Relaxed structures: SrCl2

The crystal structure of SrCl2 was changed from Pnnm to fluorite, Pnma or Pbcn. The composition was held, and the atoms and the lattice relaxed within each structure's symmetry.

SrCl2 (Pnnm), relaxed in MS2 (VASP):
{"group": "Pnnm", "cell": {"a": 6.683, "b": 6.729, "c": 4.488}, "sites": [["Cl", "4g", 0.2082, 0.8191, 0.5], ["Sr", "2a", 0, 0, 0]]}

SrCl2 (I41/amd), relaxed in PBEsol (Quantum ESPRESSO):
{"group": "I4_1/amd", "origin": 2, "cell": {"a": 5.602, "c": 13.905}, "sites": [["Cl", "8e", 0, 0.25, 0.0824], ["Sr", "4a", 0, 0.25, 0.875]]}

SrCl2 (I41/amd), relaxed in PBE+D3(BJ) (CP2K):
{"group": "I4_1/amd", "origin": 2, "cell": {"a": 5.664, "c": 13.853}, "sites": [["Cl", "8e", 0, 0.25, 0.0857], ["Sr", "4a", 0, 0.25, 0.875]]}

SrCl2 (Fm-3m), started as Pbcn, relaxed in MS2 (VASP):
{"group": "Fm-3m", "cell": {"a": 6.998}, "sites": [["Cl", "8c", 0.25, 0.25, 0.25], ["Sr", "4b", 0, 0, 0.5]]}

SrCl2 (Fm-3m), started as Pbcn, relaxed in PBE+D3(BJ) (CP2K):
{"group": "Fm-3m", "cell": {"a": 6.983}, "sites": [["Cl", "8c", 0.25, 0.25, 0.25], ["Sr", "4b", 0, 0, 0.5]]}
